Relaxed structures from a DFT study of Pt on C's site in C (Fd-3m)

They can include metastable forms, forms that only their symmetry keeps from distorting, and reference structures, such as a clean host or a free molecule. Many lattices were held, and may come from another functional.

A supercell with the defect (63 C and 1 Pt atoms, charge +2), relaxed in r2SCAN:
64
Lattice="0 0 7.1222 0 -7.1222 0 7.1222 0 0" pbc="T T T"
Pt 0.446 -6.677 0.445
C 4.007 -6.677 0.445
C 2.265 -4.857 0.437
C 0.445 -3.116 0.445
C 4.007 -3.116 0.445
C 5.748 -1.375 0.437
C 5.748 -4.857 0.453
C 2.265 -1.375 0.453
C 3.127 -5.789 1.334
C 1.334 -3.995 1.334
C 4.871 -3.981 1.342
C 3.142 -2.251 1.342
C 6.679 -2.237 1.334
C 4.886 -0.444 1.334
C 6.502 -5.612 1.51
C 1.511 -0.62 1.51
C 3.999 -4.892 2.231
C 2.231 -3.123 2.23
C 5.782 -3.109 2.23
C 4.014 -1.341 2.23
C 2.265 -6.686 2.265
C 5.748 -6.669 2.265
C 0.437 -4.857 2.265
C 0.454 -1.375 2.265
C 1.334 -5.789 3.127
C 4.871 -5.78 3.141
C 3.116 -4.007 3.115
C 6.67 -3.981 3.141
C 1.343 -2.251 3.141
C 4.898 -2.225 3.115
C 3.142 -0.452 3.141
C 6.679 -0.444 3.127
C 0.445 -6.677 4.006
C 4.007 -6.677 4.006
C 2.231 -4.892 3.999
C 5.782 -4.892 4.013
C 0.445 -3.116 4.006
C 4.007 -3.116 4.006
C 2.231 -1.341 4.013
C 5.782 -1.341 3.999
C 3.142 -5.78 4.871
C 6.679 -5.789 4.885
C 1.343 -3.981 4.871
C 4.898 -4.007 4.897
C 6.67 -2.251 4.871
C 3.116 -2.225 4.897
C 4.871 -0.452 4.871
C 1.334 -0.444 4.885
C 2.265 -6.669 5.747
C 5.748 -6.686 5.747
C 0.454 -4.857 5.747
C 0.437 -1.375 5.747
C 4.014 -4.892 5.782
C 2.231 -3.109 5.782
C 5.782 -3.123 5.782
C 3.999 -1.341 5.782
C 1.511 -5.612 6.502
C 6.502 -0.62 6.502
C 4.886 -5.789 6.679
C 3.142 -3.981 6.67
C 6.679 -3.995 6.679
C 4.871 -2.251 6.67
C 1.334 -2.237 6.679
C 3.127 -0.444 6.679

A supercell with the defect (215 C and 1 Pt atoms, charge +2), relaxed in r2SCAN:
216
Lattice="0 0 10.6834 0 -10.6834 0 10.6834 0 0" pbc="T T T"
Pt 0.45 -10.243 0.441
C 4.018 -10.238 0.445
C 7.555 -10.238 0.445
C 5.787 -8.454 0.445
C 2.271 -8.412 0.436
C 0.445 -6.665 0.445
C 4.023 -6.661 0.445
C 7.551 -6.661 0.446
C 2.23 -4.897 0.445
C 5.787 -4.897 0.446
C 9.344 -4.897 0.445
C 0.445 -3.128 0.445
C 4.023 -3.133 0.446
C 7.551 -3.132 0.445
C 9.302 -1.38 0.436
C 5.787 -1.339 0.445
C 9.303 -8.413 0.456
C 2.272 -1.381 0.457
C 3.136 -9.349 1.334
C 6.67 -9.344 1.339
C 4.9 -7.562 1.336
C 1.333 -7.547 1.334
C 8.42 -7.53 1.347
C 3.121 -5.783 1.336
C 6.67 -5.78 1.337
C 10.235 -5.78 1.339
C 1.339 -4.013 1.339
C 4.904 -4.014 1.337
C 8.453 -4.01 1.336
C 3.154 -2.264 1.347
C 6.673 -2.23 1.336
C 10.24 -2.245 1.334
C 4.903 -0.448 1.339
C 8.438 -0.443 1.334
C 10.062 -9.172 1.512
C 1.516 -0.626 1.519
C 5.787 -10.238 2.23
C 4.012 -8.455 2.229
C 7.55 -8.448 2.235
C 2.228 -6.671 2.229
C 5.785 -6.673 2.229
C 9.339 -6.659 2.235
C 0.445 -4.897 2.23
C 4.011 -4.899 2.229
C 7.563 -4.894 2.229
C 2.236 -3.134 2.235
C 5.789 -3.12 2.229
C 9.345 -3.122 2.229
C 4.025 -1.345 2.235
C 7.562 -1.338 2.229
C 2.271 -10.248 2.272
C 9.303 -10.228 2.271
C 0.434 -8.413 2.271
C 0.455 -1.38 2.272
C 1.333 -9.349 3.136
C 4.9 -9.347 3.121
C 3.116 -7.567 3.117
C 6.668 -7.561 3.123
C 1.336 -5.783 3.121
C 4.897 -5.787 3.118
C 8.451 -5.778 3.123
C 3.123 -4.015 3.123
C 6.677 -4.006 3.118
C 10.237 -4.01 3.121
C 4.906 -2.232 3.123
C 8.457 -2.226 3.117
C 6.673 -0.445 3.121
C 10.239 -0.443 3.136
C 8.42 -9.336 3.153
C 10.226 -7.53 3.153
C 1.348 -2.264 3.155
C 3.154 -0.458 3.155
C 0.445 -10.238 4.018
C 4.023 -10.238 4.023
C 7.551 -10.237 4.022
C 2.228 -8.455 4.012
C 5.785 -8.455 4.01
C 9.339 -8.448 4.024
C 0.444 -6.661 4.022
C 4.007 -6.676 4.007
C 7.564 -6.673 4.01
C 2.229 -4.899 4.01
C 5.787 -4.897 4.008
C 9.345 -4.894 4.01
C 0.445 -3.132 4.023
C 4.01 -3.12 4.01
C 7.567 -3.117 4.007
C 2.236 -1.345 4.025
C 5.79 -1.339 4.01
C 9.345 -1.338 4.012
C 3.121 -9.347 4.901
C 6.67 -9.346 4.904
C 10.235 -9.344 4.904
C 1.336 -7.562 4.9
C 4.897 -7.565 4.897
C 8.451 -7.561 4.905
C 3.118 -5.787 4.897
C 6.675 -5.785 4.898
C 10.236 -5.78 4.904
C 1.338 -4.014 4.904
C 4.898 -4.008 4.898
C 8.455 -4.006 4.897
C 3.123 -2.232 4.906
C 6.677 -2.228 4.897
C 10.237 -2.23 4.901
C 1.339 -0.448 4.904
C 4.904 -0.448 4.904
C 8.453 -0.445 4.9
C 2.23 -10.238 5.787
C 5.787 -10.237 5.787
C 9.344 -10.238 5.787
C 0.445 -8.454 5.787
C 4.011 -8.455 5.784
C 7.563 -8.455 5.789
C 2.229 -6.673 5.784
C 5.787 -6.675 5.787
C 9.345 -6.673 5.789
C 0.444 -4.897 5.787
C 4.008 -4.897 5.787
C 7.566 -4.897 5.787
C 2.229 -3.12 5.789
C 5.787 -3.118 5.787
C 9.345 -3.12 5.784
C 0.445 -1.339 5.787
C 4.011 -1.339 5.789
C 7.563 -1.339 5.784
C 1.339 -9.344 6.67
C 4.904 -9.346 6.67
C 8.453 -9.347 6.673
C 3.123 -7.561 6.668
C 6.677 -7.565 6.677
C 10.237 -7.562 6.673
C 1.338 -5.779 6.67
C 4.898 -5.785 6.675
C 8.455 -5.787 6.677
C 3.118 -4.006 6.677
C 6.675 -4.008 6.675
C 10.236 -4.014 6.67
C 1.336 -2.231 6.673
C 4.896 -2.228 6.677
C 8.451 -2.232 6.668
C 3.121 -0.445 6.673
C 6.669 -0.448 6.67
C 10.235 -0.448 6.67
C 2.236 -8.448 7.549
C 9.338 -1.345 7.549
C 0.445 -10.238 7.555
C 4.023 -10.238 7.551
C 7.551 -10.238 7.551
C 5.789 -8.455 7.563
C 9.345 -8.455 7.562
C 0.445 -6.661 7.551
C 4.01 -6.673 7.563
C 7.567 -6.676 7.566
C 2.229 -4.894 7.563
C 5.787 -4.897 7.566
C 9.345 -4.899 7.563
C 0.445 -3.133 7.551
C 4.007 -3.117 7.567
C 7.563 -3.12 7.563
C 2.228 -1.338 7.562
C 5.784 -1.339 7.563
C 3.154 -9.336 8.419
C 10.24 -9.349 8.438
C 1.348 -7.529 8.419
C 10.226 -2.264 8.419
C 8.419 -0.458 8.419
C 1.333 -0.443 8.438
C 6.673 -9.347 8.453
C 4.906 -7.561 8.451
C 8.457 -7.567 8.458
C 3.123 -5.777 8.451
C 6.677 -5.787 8.455
C 10.237 -5.783 8.453
C 1.336 -4.01 8.453
C 4.896 -4.006 8.455
C 8.451 -4.015 8.451
C 3.116 -2.226 8.458
C 6.668 -2.232 8.451
C 4.9 -0.445 8.453
C 2.272 -10.227 9.302
C 5.787 -10.238 9.344
C 9.302 -10.248 9.303
C 7.562 -8.455 9.345
C 0.455 -8.412 9.303
C 4.025 -8.448 9.338
C 2.236 -6.658 9.338
C 5.79 -6.673 9.345
C 9.345 -6.671 9.345
C 0.445 -4.897 9.344
C 4.011 -4.894 9.345
C 7.563 -4.899 9.345
C 2.228 -3.121 9.345
C 5.784 -3.12 9.345
C 9.338 -3.134 9.338
C 0.433 -1.381 9.302
C 4.012 -1.338 9.345
C 7.549 -1.345 9.338
C 1.516 -9.165 10.058
C 10.055 -0.626 10.058
C 4.903 -9.344 10.235
C 8.438 -9.349 10.24
C 6.673 -7.562 10.238
C 3.154 -7.529 10.225
C 10.239 -7.547 10.24
C 1.339 -5.78 10.235
C 4.904 -5.779 10.236
C 8.453 -5.783 10.238
C 3.121 -4.01 10.238
C 6.669 -4.014 10.236
C 10.235 -4.013 10.235
C 8.419 -2.264 10.225
C 1.333 -2.245 10.24
C 4.9 -2.231 10.238
C 3.136 -0.443 10.24
C 6.67 -0.448 10.235

A supercell with the defect (63 C and 1 Pt atoms, charge +2), relaxed in HSE06 with r2SCAN's correction to the forces for the k-mesh:
64
Lattice="0 0 7.0868 0 -7.0868 0 7.0868 0 0" pbc="T T T"
Pt 0.444 -6.645 0.442
C 3.987 -6.645 0.442
C 2.255 -4.834 0.436
C 5.719 -4.833 0.449
C 0.444 -3.101 0.442
C 3.987 -3.101 0.442
C 2.255 -1.369 0.449
C 5.719 -1.369 0.436
C 3.11 -5.759 1.328
C 1.326 -3.975 1.328
C 4.846 -3.96 1.336
C 3.125 -2.239 1.336
C 6.644 -2.224 1.328
C 4.861 -0.441 1.328
C 6.467 -5.582 1.505
C 1.504 -0.618 1.506
C 3.98 -4.868 2.219
C 2.22 -3.108 2.219
C 5.754 -3.095 2.219
C 3.994 -1.334 2.219
C 2.255 -6.651 2.253
C 5.719 -6.638 2.253
C 0.437 -4.833 2.253
C 0.45 -1.369 2.253
C 1.326 -5.759 3.112
C 4.846 -5.75 3.127
C 3.099 -3.986 3.101
C 6.636 -3.96 3.127
C 1.335 -2.239 3.127
C 4.872 -2.213 3.101
C 3.125 -0.449 3.127
C 6.645 -0.441 3.112
C 0.444 -6.645 3.985
C 3.987 -6.644 3.986
C 2.22 -4.868 3.979
C 5.754 -4.868 3.992
C 0.444 -3.101 3.986
C 3.987 -3.101 3.985
C 2.22 -1.334 3.992
C 5.754 -1.334 3.979
C 3.125 -5.75 4.848
C 1.335 -3.96 4.848
C 6.636 -2.239 4.848
C 4.846 -0.449 4.848
C 6.644 -5.759 4.862
C 4.872 -3.986 4.873
C 3.099 -2.213 4.874
C 1.326 -0.44 4.862
C 5.719 -6.651 5.718
C 2.255 -6.638 5.718
C 0.45 -4.834 5.718
C 0.437 -1.369 5.718
C 3.994 -4.868 5.752
C 2.22 -3.095 5.752
C 5.754 -3.108 5.752
C 3.98 -1.334 5.752
C 1.504 -5.581 6.469
C 6.467 -0.618 6.469
C 4.861 -5.759 6.646
C 3.125 -3.96 6.637
C 6.645 -3.975 6.646
C 1.326 -2.224 6.646
C 4.846 -2.239 6.637
C 3.11 -0.44 6.646

A supercell with the defect (63 C and 1 Pt atoms, charge +2), relaxed in PBEsol with r2SCAN's correction to the forces for the k-mesh:
64
Lattice="0 0 7.1099 0 -7.1099 0 7.1099 0 0" pbc="T T T"
Pt 0.445 -6.666 0.444
C 4 -6.666 0.443
C 2.262 -4.85 0.437
C 5.739 -4.85 0.45
C 0.445 -3.111 0.443
C 4 -3.111 0.444
C 2.262 -1.373 0.45
C 5.738 -1.373 0.437
C 3.121 -5.777 1.333
C 1.331 -3.988 1.332
C 4.862 -3.973 1.342
C 3.135 -2.247 1.342
C 6.666 -2.232 1.333
C 4.876 -0.442 1.332
C 6.487 -5.598 1.512
C 1.51 -0.621 1.511
C 3.994 -4.884 2.226
C 2.228 -3.118 2.226
C 5.773 -3.105 2.226
C 4.007 -1.339 2.226
C 2.262 -6.672 2.26
C 5.739 -6.66 2.26
C 0.439 -4.85 2.26
C 0.451 -1.373 2.26
C 1.331 -5.778 3.122
C 4.862 -5.768 3.137
C 3.109 -3.999 3.111
C 6.657 -3.973 3.137
C 1.34 -2.247 3.137
C 4.888 -2.221 3.111
C 3.136 -0.451 3.137
C 6.666 -0.442 3.122
C 0.445 -6.666 3.998
C 4 -6.666 3.999
C 2.228 -4.884 3.992
C 5.773 -4.884 4.005
C 0.445 -3.111 3.999
C 4 -3.111 3.998
C 2.228 -1.339 4.005
C 5.773 -1.339 3.992
C 3.135 -5.768 4.863
C 6.666 -5.777 4.878
C 1.34 -3.973 4.863
C 4.888 -3.999 4.889
C 3.109 -2.221 4.889
C 6.657 -2.247 4.863
C 4.862 -0.451 4.863
C 1.331 -0.442 4.878
C 2.262 -6.66 5.737
C 5.738 -6.672 5.737
C 0.451 -4.85 5.737
C 0.439 -1.373 5.737
C 4.007 -4.884 5.771
C 2.228 -3.105 5.771
C 5.773 -3.118 5.771
C 3.993 -1.339 5.771
C 1.51 -5.599 6.489
C 6.487 -0.621 6.489
C 4.876 -5.778 6.668
C 3.136 -3.973 6.658
C 6.666 -3.988 6.668
C 1.331 -2.232 6.668
C 4.862 -2.247 6.658
C 3.121 -0.442 6.668
